Relaxed structures: Ga3Te2Se

The amount of Bi in a sheet of Ga3Te2Se was varied, by putting it in place of one Se atom (site 1 of 2) in cells of 36 and 24 atoms. In each cell the atoms and the in-plane lattice relaxed.

A sheet of Ga3Te2Se, relaxed in PBEsol:
12
Lattice="3.9682 0 0 -1.9841 11.4516 0 0 0 18.517" pbc="T T F"
Te 0 6.186 6.472
Se 1.984 9.618 7.327
Se 1.984 2.785 7.483
Ga 1.984 7.226 7.881
Ga 0 4.162 8.165
Ga 0 10.282 8.711
Ga 1.984 1.172 9.348
Ga 1.984 7.302 10.299
Ga 0 4.209 10.584
Te 0 8.903 11.023
Te 0 1.604 11.071
Te 1.984 5.26 11.974

Bi substituting for Se (site 1 of 2) in a sheet of Ga3Te2Se, 16.7% Bi, spin-polarized, relaxed in PBEsol:
36
Lattice="12.007 0 0 -6.0035 11.3623 0 0 0 18.517" pbc="T T F"
Te -0.008 6.128 6.479
Te 4.011 6.128 6.479
Te 8.005 6.102 6.481
Bi 2.001 9.857 6.873
Se -2.078 9.557 7.348
Se 6.08 9.557 7.348
Se 5.988 2.738 7.526
Se 10.021 2.738 7.526
Se 2.001 2.757 7.528
Ga 2.001 7.292 7.806
Ga -2.01 7.152 7.881
Ga 6.012 7.152 7.881
Ga 0.006 4.134 8.193
Ga 3.996 4.134 8.193
Ga 8.005 4.09 8.185
Ga -0.039 10.143 8.646
Ga 4.042 10.143 8.646
Ga -4.002 10.182 8.768
Ga 5.967 1.14 9.402
Ga 10.042 1.14 9.402
Ga 2.001 1.162 9.405
Ga 2.001 7.282 10.233
Ga -2.008 7.229 10.303
Ga 6.01 7.229 10.303
Ga 8.005 4.137 10.602
Ga 0.009 4.191 10.611
Ga 3.993 4.191 10.611
Te -0.019 8.843 10.996
Te 4.021 8.843 10.996
Te 8.005 1.514 11.078
Te 0.02 1.592 11.132
Te 3.982 1.592 11.132
Te -4.002 8.804 11.065
Te -2.009 5.192 11.99
Te 6.011 5.192 11.99
Te 2.001 5.266 11.974

Bi substituting for Se (site 1 of 2) in a sheet of Ga3Te2Se, 25% Bi, relaxed in PBEsol:
24
Lattice="1.9872 11.303 0 -8.0361 0.0151 0 0 0 18.517" pbc="T T F"
Te -4.028 6.093 6.487
Te -0.002 6.084 6.481
Bi -6.054 9.811 6.877
Se -2.024 9.547 7.363
Se -6.029 2.728 7.537
Se -2.02 2.719 7.552
Ga -6.034 7.247 7.823
Ga -2.014 7.127 7.866
Ga -4.028 4.101 8.204
Ga 0.001 4.085 8.197
Ga -4.046 10.08 8.67
Ga -0.007 10.09 8.678
Ga -6.02 1.141 9.424
Ga -2.039 1.141 9.439
Ga -6.047 7.236 10.253
Ga -2.016 7.208 10.289
Ga -0.003 4.14 10.615
Ga -4.039 4.168 10.623
Te -4.021 8.792 11.016
Te -0.02 8.795 11.023
Te -0.003 1.523 11.115
Te -4.035 1.569 11.158
Te -6.044 5.214 11.991
Te -2.014 5.179 11.991
